CaTa2O6 (P-31m)

CaTa2O6 was built from CaSb2O6 (P-31m) by replacing Sb by Ta.

Method
VASP relaxed the cell in PBEsol, with PBE PAW potentials (O, Ca_sv, Ta_pv), a 520 eV cutoff, Gaussian smearing of 0.02 eV. That geometry also served for G0W0@PBE (VASP).

Computing times, on virtual CPUs of a shared Intel Xeon server
Method | k-points | One run
PBEsol (VASP) | 5×5×5 | not given
r2SCAN (VASP) | 5×5×5 | not given
HSE06@PBE (GPAW) | 3×3×3 | 2.7 min on 2 CPUs
G0W0@PBE (VASP) | 2×2×2 | not given
One run is the wall time to compute the 9-atom cell from scratch, at fixed geometry with those k-points, plus any analysis of its bands, orbitals and charges, which differs between methods.

The G0W0@PBE gap is rough, as its k-mesh is coarse. For the thermal conductivity, force constants were fitted to randomly displaced supercells, with k-meshes of their own, for the phonons' Boltzmann equation with three-phonon, four-phonon and isotope scattering. The crystal is perfect, ordered and at its 0 K volume, and conduction by electrons is left out. With PBEsol, half of 51 measured crystals came within a fifth and nine in ten within a factor of 1.7, not counting the softest and most anharmonic, for which no value is given. Heat that tunnels between modes is added, by Wigner's formula. A learned potential lacks long-range dipole forces, and is typically 10 to 25% from DFT.

Structure
{"space_group": "P-31m (No. 162)", "abc_angstrom": [5.269, 5.269, 4.952], "angles": [90, 90, 120], "sites": [["O", "6k", 0, 0.3686, 0.2819], ["Ca", "1a", 0, 0, 0], ["Ta", "2d", 0.3333, 0.6667, 0.5]]}

Stability
At 0 K, PBEsol finds no imaginary vibration at the zone centre.

Properties
Property | PBEsol | G0W0@PBE
Band gap (eV) | 4.16 | 5.95
Formation energy (eV/atom) | −3.066 | n/a
Volume per atom (Å³) | 13.23 | n/a
Mean lattice thermal conductivity at 300 K (W/(m K)) | 4.6 | n/a

In PBEsol the gap is nearly direct; the valence edge is mainly O p; the conduction edge is mainly Ta d and O p. In Quantum ESPRESSO, PBEsol gives a mean lattice thermal conductivity at 300 K of 5.1 W/(m K).